Relaxed structures: Mn3Fe2Si3

In Mn3Fe2Si3, one Mn atom in 12 was replaced by Mg, Ni or Cd. All runs used one cell of 32 atoms, in which the atoms and the lattice relaxed.

Mn3Fe2Si3 (P63/mcm), spin-polarized, relaxed in PBEsol:
{"group": "P6_3/mcm", "cell": {"a": 6.571, "c": 4.605}, "sites": [["Fe", "4d", "1/3", "2/3", 0], ["Mn", "6g", 0, 0.2335, 0.75], ["Si", "6g", 0, 0.3983, 0.25]]}

Mg substituting for Mn in Mn3Fe2Si3 (P63/mcm), 1 in 12, spin-polarized, relaxed in PBEsol (doubtful):
{"group": "Amm2", "cell": {"a": 9.236, "b": 11.811, "c": 6.579}, "sites": [["Fe", "8f", 0.1246, 0.1625, 0.5011], ["Fe", "8f", 0.3743, 0.1616, 0.4973], ["Mg", "2b", 0.5, 0, 0.1944], ["Mn", "2a", 0, 0, 0.2072], ["Mn", "4c", 0.2525, 0, 0.7991], ["Mn", "4d", 0, 0.12, 0.8835], ["Mn", "4e", 0.5, 0.1271, 0.876], ["Mn", "8f", 0.2457, 0.1215, 0.1193], ["Si", "2a", 0, 0, 0.6067], ["Si", "2b", 0.5, 0, 0.6092], ["Si", "4c", 0.2455, 0, 0.3986], ["Si", "4d", 0, 0.2037, 0.1992], ["Si", "4e", 0.5, 0.2066, 0.1951], ["Si", "8f", 0.2499, 0.2032, 0.8022]]}

Ni substituting for Mn in Mn3Fe2Si3 (P63/mcm), 1 in 12, spin-polarized, relaxed in PBEsol (doubtful):
{"group": "Amm2", "cell": {"a": 9.238, "b": 11.45, "c": 6.683}, "sites": [["Fe", "8f", 0.1248, 0.1688, 0.5002], ["Fe", "8f", 0.3748, 0.1679, 0.4985], ["Mn", "2b", 0.5, 0, 0.2348], ["Mn", "4c", 0.2497, 0, 0.7639], ["Mn", "4d", 0, 0.1154, 0.8825], ["Mn", "4e", 0.5, 0.1141, 0.8842], ["Mn", "8f", 0.2535, 0.1142, 0.1158], ["Ni", "2a", 0, 0, 0.242], ["Si", "2a", 0, 0, 0.5987], ["Si", "2b", 0.5, 0, 0.6009], ["Si", "4c", 0.2497, 0, 0.4043], ["Si", "4d", 0, 0.1979, 0.2005], ["Si", "4e", 0.5, 0.2, 0.1996], ["Si", "8f", 0.2511, 0.1991, 0.799]]}

Cd substituting for Mn in Mn3Fe2Si3 (P63/mcm), 1 in 12, spin-polarized, relaxed in PBEsol:
{"group": "Amm2", "cell": {"a": 9.249, "b": 11.889, "c": 6.599}, "sites": [["Cd", "2b", 0.5, 0, 0.1853], ["Fe", "8f", 0.1241, 0.1634, 0.5044], ["Fe", "8f", 0.3741, 0.1603, 0.4972], ["Mn", "2a", 0, 0, 0.2163], ["Mn", "4c", 0.2531, 0, 0.7908], ["Mn", "4d", 0, 0.119, 0.8839], ["Mn", "4e", 0.5, 0.1304, 0.8704], ["Mn", "8f", 0.2399, 0.1216, 0.1206], ["Si", "2a", 0, 0, 0.6034], ["Si", "2b", 0.5, 0, 0.612], ["Si", "4c", 0.2417, 0, 0.401], ["Si", "4d", 0, 0.2032, 0.2035], ["Si", "4e", 0.5, 0.2076, 0.1929], ["Si", "8f", 0.2522, 0.2032, 0.8024]]}
